Relaxed structures: BaSrAg2P2

In BaSrAg2P2, every Ag atom was replaced by Li, In or Hg. Each began in the structure of BaSrAg2P2, and the atoms and the lattice relaxed within its symmetry.

BaSrAg2P2 (P-3m1), relaxed in PBEsol (VASP):
{"group": "P-3m1", "cell": {"a": 4.391, "c": 8.533}, "sites": [["Ag", "2d", "1/3", "2/3", 0.2641], ["Ba", "1a", 0, 0, 0], ["P", "2d", "1/3", "2/3", 0.7402], ["Sr", "1b", 0, 0, 0.5]]}

BaSrAg2P2 (P-3m1), relaxed in LDA (Quantum ESPRESSO):
{"group": "P-3m1", "cell": {"a": 4.345, "c": 8.451}, "sites": [["Ag", "2d", "1/3", "2/3", 0.2656], ["Ba", "1a", 0, 0, 0], ["P", "2d", "1/3", "2/3", 0.7384], ["Sr", "1b", 0, 0, 0.5]]}

BaSrAg2P2 (P-3m1), relaxed in MS2 (VASP):
{"group": "P-3m1", "cell": {"a": 4.448, "c": 8.561}, "sites": [["Ag", "2d", "1/3", "2/3", 0.2638], ["Ba", "1a", 0, 0, 0], ["P", "2d", "1/3", "2/3", 0.7401], ["Sr", "1b", 0, 0, 0.5]]}

BaSrAg2P2 (P-3m1), relaxed in MS-PBEl (VASP):
{"group": "P-3m1", "cell": {"a": 4.461, "c": 8.736}, "sites": [["Ag", "2d", "1/3", "2/3", 0.2635], ["Ba", "1a", 0, 0, 0], ["P", "2d", "1/3", "2/3", 0.7407], ["Sr", "1b", 0, 0, 0.5]]}

BaSrAg2P2 (P-3m1), relaxed in B3PW91 (VASP):
{"group": "P-3m1", "cell": {"a": 4.47, "c": 8.651}, "sites": [["Ag", "2d", "1/3", "2/3", 0.2647], ["Ba", "1a", 0, 0, 0], ["P", "2d", "1/3", "2/3", 0.7404], ["Sr", "1b", 0, 0, 0.5]]}

BaSrLi2P2 (P-3m1), relaxed in PBEsol (VASP):
{"group": "P-3m1", "cell": {"a": 4.415, "c": 8.191}, "sites": [["Ba", "1a", 0, 0, 0], ["Li", "2d", "1/3", "2/3", 0.2745], ["P", "2d", "1/3", "2/3", 0.7357], ["Sr", "1b", 0, 0, 0.5]]}

BaSrLi2P2 (P-3m1), relaxed in MS-PBEl (VASP):
{"group": "P-3m1", "cell": {"a": 4.464, "c": 8.419}, "sites": [["Ba", "1a", 0, 0, 0], ["Li", "2d", "1/3", "2/3", 0.2725], ["P", "2d", "1/3", "2/3", 0.7365], ["Sr", "1b", 0, 0, 0.5]]}

BaSrLi2P2 (P-3m1), relaxed in LDA (SIESTA):
{"group": "P-3m1", "cell": {"a": 4.397, "c": 8.059}, "sites": [["Ba", "1a", 0, 0, 0], ["Li", "2d", "1/3", "2/3", 0.2807], ["P", "2d", "1/3", "2/3", 0.7331], ["Sr", "1b", 0, 0, 0.5]]}

BaSrIn2P2 (P-3m1), unstable to distortion according to a learned potential, relaxed in PBEsol (VASP):
{"group": "P-3m1", "cell": {"a": 4.258, "c": 10.848}, "sites": [["Ba", "1a", 0, 0, 0], ["In", "2d", "1/3", "2/3", 0.2255], ["P", "2d", "1/3", "2/3", 0.6713], ["Sr", "1b", 0, 0, 0.5]]}

BaSrIn2P2 (P-3m1), unstable to distortion according to a learned potential, relaxed in MS-PBEl (VASP):
{"group": "P-3m1", "cell": {"a": 4.315, "c": 11.152}, "sites": [["Ba", "1a", 0, 0, 0], ["In", "2d", "1/3", "2/3", 0.2258], ["P", "2d", "1/3", "2/3", 0.6723], ["Sr", "1b", 0, 0, 0.5]]}

BaSrIn2P2 (P-3m1), unstable to distortion according to a learned potential, relaxed in B3PW91 (VASP):
{"group": "P-3m1", "cell": {"a": 4.285, "c": 11.131}, "sites": [["Ba", "1a", 0, 0, 0], ["In", "2d", "1/3", "2/3", 0.2268], ["P", "2d", "1/3", "2/3", 0.6713], ["Sr", "1b", 0, 0, 0.5]]}

BaSrIn2P2 (P-3m1), unstable to distortion according to a learned potential, relaxed in LDA (SIESTA):
{"group": "P-3m1", "cell": {"a": 4.235, "c": 10.693}, "sites": [["Ba", "1a", 0, 0, 0], ["In", "2d", "1/3", "2/3", 0.2235], ["P", "2d", "1/3", "2/3", 0.671], ["Sr", "1b", 0, 0, 0.5]]}

BaSrHg2P2 (P-3m1), unstable to distortion according to a learned potential, relaxed in PBEsol (VASP):
{"group": "P-3m1", "cell": {"a": 4.457, "c": 9.117}, "sites": [["Ba", "1a", 0, 0, 0], ["Hg", "2d", "1/3", "2/3", 0.233], ["P", "2d", "1/3", "2/3", 0.7081], ["Sr", "1b", 0, 0, 0.5]]}

BaSrHg2P2 (P-3m1), unstable to distortion according to a learned potential, relaxed in LDA (Quantum ESPRESSO):
{"group": "P-3m1", "cell": {"a": 4.369, "c": 9.162}, "sites": [["Ba", "1a", 0, 0, 0], ["Hg", "2d", "1/3", "2/3", 0.2332], ["P", "2d", "1/3", "2/3", 0.7012], ["Sr", "1b", 0, 0, 0.5]]}

BaSrHg2P2 (P-3m1), unstable to distortion according to a learned potential, relaxed in MS2 (VASP):
{"group": "P-3m1", "cell": {"a": 4.517, "c": 9.09}, "sites": [["Ba", "1a", 0, 0, 0], ["Hg", "2d", "1/3", "2/3", 0.2331], ["P", "2d", "1/3", "2/3", 0.7121], ["Sr", "1b", 0, 0, 0.5]]}

BaSrHg2P2 (P-3m1), unstable to distortion according to a learned potential, relaxed in MS-PBEl (VASP):
{"group": "P-3m1", "cell": {"a": 4.528, "c": 9.319}, "sites": [["Ba", "1a", 0, 0, 0], ["Hg", "2d", "1/3", "2/3", 0.2326], ["P", "2d", "1/3", "2/3", 0.7109], ["Sr", "1b", 0, 0, 0.5]]}

BaSrIn2P2 (P-3m1), held on the lattice of BaSrAg2P2, relaxed in r2SCAN (VASP):
{"group": "P-3m1", "cell": {"a": 4.452, "c": 8.631}, "sites": [["Ba", "1a", 0, 0, 0], ["In", "2d", "1/3", "2/3", 0.2177], ["P", "2d", "1/3", "2/3", 0.6798], ["Sr", "1b", 0, 0, 0.5]]}

BaSrIn2P2 (P-3m1), held on the lattice of BaSrAg2P2, relaxed in PBEsol (VASP):
{"group": "P-3m1", "cell": {"a": 4.391, "c": 8.533}, "sites": [["Ba", "1a", 0, 0, 0], ["In", "2d", "1/3", "2/3", 0.2202], ["P", "2d", "1/3", "2/3", 0.6821], ["Sr", "1b", 0, 0, 0.5]]}

BaSrIn2P2 (P-3m1), held on the lattice of BaSrAg2P2, relaxed in MS-PBEl (VASP):
{"group": "P-3m1", "cell": {"a": 4.461, "c": 8.733}, "sites": [["Ba", "1a", 0, 0, 0], ["In", "2d", "1/3", "2/3", 0.2163], ["P", "2d", "1/3", "2/3", 0.6816], ["Sr", "1b", 0, 0, 0.5]]}

BaSrIn2P2 (P-3m1), held on the lattice of BaSrAg2P2, relaxed in LDA (SIESTA):
{"group": "P-3m1", "cell": {"a": 4.357, "c": 8.423}, "sites": [["Ba", "1a", 0, 0, 0], ["In", "2d", "1/3", "2/3", 0.2207], ["P", "2d", "1/3", "2/3", 0.6806], ["Sr", "1b", 0, 0, 0.5]]}
